Relaxed structures: LaRh2InBi

In LaRh2InBi, every Bi atom was replaced by Sn, Sb or Pb. Each began in the structure of LaRh2InBi, and the atoms and the lattice relaxed within its symmetry.

LaRh2InBi (I4mm), unstable to distortion according to a learned potential, relaxed in PBE (CP2K):
{"group": "I4mm", "cell": {"a": 4.568, "c": 11.499}, "sites": [["Bi", "2a", 0, 0, 0.6272], ["In", "2a", 0, 0, 0.3705], ["La", "2a", 0, 0, 0.9887], ["Rh", "4b", 0, 0.5, 0.2568]]}

LaRh2InSn (I4mm), relaxed in PBE (CP2K):
{"group": "I4mm", "cell": {"a": 4.532, "c": 11.198}, "sites": [["In", "2a", 0, 0, 0.3719], ["La", "2a", 0, 0, 0.0004], ["Rh", "4b", 0, 0.5, 0.2488], ["Sn", "2a", 0, 0, 0.6301]]}

LaRh2InSb (I4mm), relaxed in PBE (CP2K):
{"group": "I4mm", "cell": {"a": 4.496, "c": 11.326}, "sites": [["In", "2a", 0, 0, 0.3727], ["La", "2a", 0, 0, 0.003], ["Rh", "4b", 0, 0.5, 0.248], ["Sb", "2a", 0, 0, 0.6282]]}

LaRh2InPb (I4mm), unstable to distortion according to a learned potential, relaxed in PBE (CP2K):
{"group": "I4mm", "cell": {"a": 4.566, "c": 11.363}, "sites": [["In", "2a", 0, 0, 0.3711], ["La", "2a", 0, 0, 0.9894], ["Pb", "2a", 0, 0, 0.6285], ["Rh", "4b", 0, 0.5, 0.2555]]}
